Relaxed structures: CuAsS

In CuAsS, one Cu atom in 8 was replaced by Mn or Fe. All runs used one cell of 24 atoms, in which the atoms and the lattice relaxed.

Mn substituting for Cu in CuAsS (Pnma), 1 in 8, spin-polarized, relaxed in r2SCAN:
24
Lattice="-0.0059 3.8862 5.33 -0.0059 -3.8862 5.33 11.384 0 -0.0122" pbc="T T T"
S 3.875 0.972 1.788
As 0.079 0.972 1.965
Cu 7.685 0.972 2.359
Cu 3.737 -0.999 2.996
As 11.152 -1.02 3.425
S 7.586 -0.978 3.579
S 1.884 -0.888 4.331
S 1.884 2.831 4.331
As 5.534 -0.971 4.556
As 5.534 2.914 4.556
Cu 9.367 -0.976 5.006
Cu 9.367 2.919 5.006
Mn 2.038 -2.915 5.579
Cu 1.975 0.972 5.689
As 5.915 -2.915 6.094
As 5.867 0.972 6.107
S 9.468 0.972 6.236
S 9.447 -2.915 6.253
S 3.791 0.972 7.059
As 0.15 0.972 7.212
Cu 7.676 0.972 7.655
Cu 3.731 -0.945 8.326
As 11.146 -0.923 8.755
S 7.58 -0.966 8.909

Mn substituting for Cu in CuAsS (Pnma), 1 in 8, spin-polarized, relaxed in PBEsol:
24
Lattice="-0.0089 3.7747 5.3466 -0.0089 -3.7747 5.3466 11.3004 0 -0.0187" pbc="T T T"
S 3.745 0.944 1.788
As 0.171 0.944 1.855
Cu 7.64 0.944 2.345
Cu 3.676 -0.959 3.005
As 11.096 -0.957 3.462
S 7.556 -0.947 3.571
S 1.902 -0.899 4.392
S 1.902 2.786 4.392
As 5.488 -0.954 4.535
As 5.488 2.841 4.535
Cu 9.293 -0.956 5.003
Cu 9.293 2.844 5.003
Mn 1.999 -2.831 5.657
Cu 1.962 0.944 5.707
As 5.818 0.944 6.141
As 5.845 -2.831 6.154
S 9.368 0.944 6.236
S 9.35 -2.831 6.259
S 3.736 0.944 7.09
As 0.136 0.944 7.219
Cu 7.625 0.944 7.667
Cu 3.667 -0.929 8.352
As 11.087 -0.93 8.809
S 7.547 -0.94 8.918

Fe substituting for Cu in CuAsS (Pnma), 1 in 8, spin-polarized, relaxed in r2SCAN:
24
Lattice="-0.0074 3.7612 5.4164 -0.0074 -3.7612 5.4164 11.3598 0 -0.0156" pbc="T T T"
S 3.742 0.94 1.771
As 0.179 0.94 1.865
Cu 7.659 0.94 2.331
Cu 3.699 -0.943 3.066
As 11.188 -0.934 3.511
S 7.589 -0.94 3.634
S 1.913 -0.936 4.469
S 1.913 2.816 4.469
As 5.53 -0.944 4.588
As 5.53 2.824 4.588
Cu 9.372 -0.951 5.041
Cu 9.372 2.832 5.041
Fe 1.947 -2.821 5.794
Cu 1.964 0.94 5.791
As 5.831 -2.821 6.228
As 5.83 0.94 6.226
S 9.434 -2.821 6.349
S 9.438 0.94 6.339
S 3.768 0.94 7.177
As 0.131 0.94 7.32
Cu 7.654 0.94 7.749
Cu 3.692 -0.937 8.482
As 11.181 -0.947 8.927
S 7.581 -0.941 9.051

Fe substituting for Cu in CuAsS (Pnma), 1 in 8, spin-polarized, relaxed in PBEsol:
24
Lattice="-0.0052 3.7377 5.3475 -0.0052 -3.7377 5.3475 11.2659 0 -0.011" pbc="T T T"
As 0.226 0.934 1.806
S 3.644 0.934 1.755
Cu 7.607 0.934 2.311
Cu 3.645 -0.936 3.016
As 11.095 -0.92 3.475
S 7.544 -0.932 3.576
S 1.916 -0.958 4.455
As 5.472 -0.937 4.525
S 1.916 2.827 4.455
As 5.472 2.806 4.525
Cu 9.287 -0.945 4.991
Cu 9.287 2.814 4.991
Fe 1.955 -2.803 5.699
Cu 1.967 0.934 5.691
As 5.774 -2.803 6.168
As 5.801 0.934 6.155
S 9.355 0.934 6.248
S 9.347 -2.803 6.255
S 3.724 0.934 7.1
As 0.153 0.934 7.229
Cu 7.613 0.934 7.669
Cu 3.64 -0.933 8.364
As 11.09 -0.949 8.823
S 7.539 -0.937 8.924
